Relaxed structures: TiMoTe4

A uniaxial stress strained TiMoTe4 along [010]. Positive strain is tensile. Indices refer to the conventional cell of the ordered crystal (C2/m). On the hexagonal axes of the simpler crystal in which Ti and Mo aren't told apart, [010] is of the type <11-20>. The atoms and the rest of the lattice relaxed, so that the only stress is the imposed one.

TiMoTe4 (C2/m), relaxed in rev-vdW-DF2 (VASP):
{"group": "C2/m", "cell": {"a": 28.066, "b": 3.593, "c": 6.332, "beta": 102.83}, "sites": [["Mo", "4i", 0.1248, 0, 0.4567], ["Te", "4i", 0.0592, 0, 0.7267], ["Te", "4i", 0.0595, 0.5, 0.2317], ["Te", "4i", 0.1904, 0.5, 0.3612], ["Te", "4i", 0.1906, 0, 0.8564], ["Ti", "4i", 0.1251, 0.5, 0.9607]]}

TiMoTe4 (C2/m), -2% uniaxial strain along [010], relaxed in rev-vdW-DF2 (VASP):
{"group": "C2/m", "cell": {"a": 28.228, "b": 3.522, "c": 6.365, "beta": 102.92}, "sites": [["Mo", "4i", 0.1247, 0, 0.4582], ["Te", "4i", 0.0587, 0, 0.7246], ["Te", "4i", 0.0596, 0.5, 0.2288], ["Te", "4i", 0.1902, 0.5, 0.359], ["Te", "4i", 0.191, 0, 0.8558], ["Ti", "4i", 0.125, 0.5, 0.9601]]}

TiMoTe4 (C2/m), -1% uniaxial strain along [010], relaxed in rev-vdW-DF2 (VASP):
{"group": "C2/m", "cell": {"a": 28.14, "b": 3.558, "c": 6.348, "beta": 102.87}, "sites": [["Mo", "4i", 0.1247, 0, 0.4569], ["Te", "4i", 0.059, 0, 0.7252], ["Te", "4i", 0.0595, 0.5, 0.2299], ["Te", "4i", 0.1903, 0.5, 0.3597], ["Te", "4i", 0.1908, 0, 0.8556], ["Ti", "4i", 0.125, 0.5, 0.96]]}

TiMoTe4 (C2/m), +1% uniaxial strain along [010], relaxed in rev-vdW-DF2 (VASP):
{"group": "C2/m", "cell": {"a": 27.988, "b": 3.63, "c": 6.316, "beta": 102.8}, "sites": [["Mo", "4i", 0.1248, 0, 0.4567], ["Te", "4i", 0.0592, 0, 0.7273], ["Te", "4i", 0.0596, 0.5, 0.2328], ["Te", "4i", 0.1904, 0.5, 0.3619], ["Te", "4i", 0.1906, 0, 0.8568], ["Ti", "4i", 0.125, 0.5, 0.9595]]}

TiMoTe4 (C2/m), +2% uniaxial strain along [010], relaxed in rev-vdW-DF2 (VASP):
{"group": "C2/m", "cell": {"a": 27.917, "b": 3.666, "c": 6.301, "beta": 102.75}, "sites": [["Mo", "4i", 0.1248, 0, 0.4562], ["Te", "4i", 0.0593, 0, 0.7282], ["Te", "4i", 0.0596, 0.5, 0.2341], ["Te", "4i", 0.1904, 0.5, 0.3627], ["Te", "4i", 0.1905, 0, 0.857], ["Ti", "4i", 0.1251, 0.5, 0.9594]]}

TiMoTe4 (C2/m), +2% uniaxial strain along [010], other dimensions held, relaxed in rev-vdW-DF2 (VASP):
{"group": "C2/m", "cell": {"a": 28.064, "b": 3.666, "c": 6.332, "beta": 102.85}, "sites": [["Mo", "4i", 0.1249, 0, 0.4561], ["Te", "4i", 0.0597, 0, 0.7277], ["Te", "4i", 0.0599, 0.5, 0.2338], ["Te", "4i", 0.19, 0.5, 0.3627], ["Te", "4i", 0.1902, 0, 0.8567], ["Ti", "4i", 0.1251, 0.5, 0.9597]]}
